Relaxed structures: CdTeMoO6

In a sheet of CdTeMoO6, every Te atom was replaced by S, Se or W. Each began in the structure of CdTeMoO6, and the atoms and the in-plane lattice relaxed within its symmetry.

A sheet of CdTeMoO6, relaxed in r2SCAN (VASP):
18
Lattice="5.2779 0 0 0 5.2779 0 0 0 20.8564" pbc="T T F"
O 3.603 0.964 6.516
O 1.675 4.314 6.516
Mo 2.639 0 7.548
Te 0 2.639 8.062
O 1.478 1.161 8.458
O 3.8 4.117 8.458
O 4.264 1.625 9.291
O 1.014 3.653 9.291
Cd 0 0 10.428
Cd 2.639 2.639 10.428
O 1.625 1.014 11.566
O 3.653 4.264 11.566
O 4.117 1.478 12.398
O 1.161 3.8 12.398
Te 2.639 0 12.794
Mo 0 2.639 13.309
O 0.964 1.675 14.34
O 4.314 3.603 14.34

A sheet of CdTeMoO6, relaxed in PBEsol (GPAW):
18
Lattice="5.2392 0 0 0 5.2392 0 0 0 20.8564" pbc="T T F"
O 3.581 0.961 6.542
O 1.658 4.278 6.542
Mo 2.62 0 7.566
Te 0 2.62 8.07
O 1.465 1.154 8.464
O 3.774 4.085 8.464
O 4.219 1.599 9.303
O 1.02 3.64 9.303
Cd 0 0 10.428
Cd 2.62 2.62 10.428
O 1.599 1.02 11.554
O 3.64 4.219 11.554
O 4.085 1.465 12.392
O 1.154 3.774 12.392
Te 2.62 0 12.786
Mo 0 2.62 13.291
O 0.961 1.658 14.315
O 4.278 3.581 14.315

A sheet of CdSMoO6, unstable to distortion according to a learned potential, relaxed in r2SCAN (VASP):
18
Lattice="5.1974 0 0 0 5.1974 0 0 0 20.0702" pbc="T T F"
O 3.561 0.962 6.176
O 1.637 4.235 6.176
Mo 2.599 0 7.186
S 0 2.599 8.006
O 1.477 1.122 8.242
O 3.721 4.075 8.242
O 4.331 1.732 8.893
O 0.867 3.465 8.893
Cd 0 0 10.035
Cd 2.599 2.599 10.035
O 1.732 0.867 11.177
O 3.465 4.331 11.177
O 4.075 1.477 11.828
O 1.122 3.721 11.828
S 2.599 0 12.064
Mo 0 2.599 12.884
O 0.962 1.637 13.895
O 4.235 3.561 13.895

A sheet of CdSMoO6, unstable to distortion according to a learned potential, relaxed in PBEsol (GPAW):
18
Lattice="5.1355 0 0 0 5.1355 0 0 0 20.0702" pbc="T T F"
O 3.521 0.953 6.173
O 1.614 4.182 6.173
Mo 2.568 0 7.184
S 0 2.568 7.993
O 1.436 1.132 8.204
O 3.7 4.003 8.204
O 4.256 1.688 8.904
O 0.88 3.447 8.904
Cd 0 0 10.035
Cd 2.568 2.568 10.035
O 1.688 0.88 11.166
O 3.447 4.256 11.166
O 4.003 1.436 11.866
O 1.132 3.7 11.866
S 2.568 0 12.077
Mo 0 2.568 12.887
O 0.953 1.614 13.898
O 4.182 3.521 13.898

A sheet of CdSeMoO6, unstable to distortion according to a learned potential, relaxed in r2SCAN (VASP):
18
Lattice="5.1852 0 0 0 5.1852 0 0 0 20.2444" pbc="T T F"
O 3.557 0.964 6.203
O 1.629 4.221 6.203
Mo 2.593 0 7.22
Se 0 2.593 7.912
O 1.441 1.152 8.188
O 3.744 4.034 8.188
O 4.237 1.645 8.981
O 0.948 3.54 8.981
Cd 0 0 10.122
Cd 2.593 2.593 10.122
O 1.645 0.948 11.263
O 3.54 4.237 11.263
O 4.034 1.441 12.057
O 1.152 3.744 12.057
Se 2.593 0 12.332
Mo 0 2.593 13.024
O 0.964 1.629 14.041
O 4.221 3.557 14.041

A sheet of CdSeMoO6, unstable to distortion according to a learned potential, relaxed in PBEsol (GPAW):
18
Lattice="5.1482 0 0 0 5.1482 0 0 0 20.2444" pbc="T T F"
O 3.533 0.959 6.217
O 1.615 4.189 6.217
Mo 2.574 0 7.23
Se 0 2.574 7.91
O 1.426 1.148 8.18
O 3.722 4 8.18
O 4.19 1.616 8.991
O 0.958 3.532 8.991
Cd 0 0 10.122
Cd 2.574 2.574 10.122
O 1.616 0.958 11.253
O 3.532 4.19 11.253
O 4 1.426 12.064
O 1.148 3.722 12.064
Se 2.574 0 12.334
Mo 0 2.574 13.014
O 0.959 1.615 14.027
O 4.189 3.533 14.027

A sheet of CdWMoO6, unstable to distortion according to a learned potential, relaxed in r2SCAN (VASP):
18
Lattice="4.8932 0 0 0 4.8932 0 0 0 20.4587" pbc="T T F"
O 3.765 1.319 6.299
O 1.128 3.574 6.299
Mo 2.447 0 6.653
O 1.339 1.107 7.573
W 0 2.447 7.601
O 3.554 3.786 7.573
O 3.968 1.521 8.986
O 0.925 3.372 8.986
Cd 0 0 10.229
Cd 2.447 2.447 10.229
O 1.521 0.925 11.472
O 3.372 3.968 11.472
W 2.447 0 12.858
O 3.786 1.339 12.886
O 1.107 3.554 12.886
Mo 0 2.447 13.806
O 1.319 1.128 14.16
O 3.574 3.765 14.16

A sheet of CdWMoO6, unstable to distortion according to a learned potential, relaxed in PBEsol (GPAW):
18
Lattice="4.8592 0 0 0 4.8592 0 0 0 20.4587" pbc="T T F"
O 3.738 1.308 6.304
O 1.121 3.551 6.304
Mo 2.43 0 6.689
O 1.339 1.091 7.595
W 0 2.43 7.608
O 3.52 3.769 7.595
O 3.933 1.504 8.993
O 0.926 3.356 8.993
Cd 0 0 10.229
Cd 2.43 2.43 10.229
O 1.504 0.926 11.466
O 3.356 3.933 11.466
W 2.43 0 12.85
O 3.769 1.339 12.864
O 1.091 3.52 12.864
Mo 0 2.43 13.77
O 1.308 1.121 14.155
O 3.551 3.738 14.155
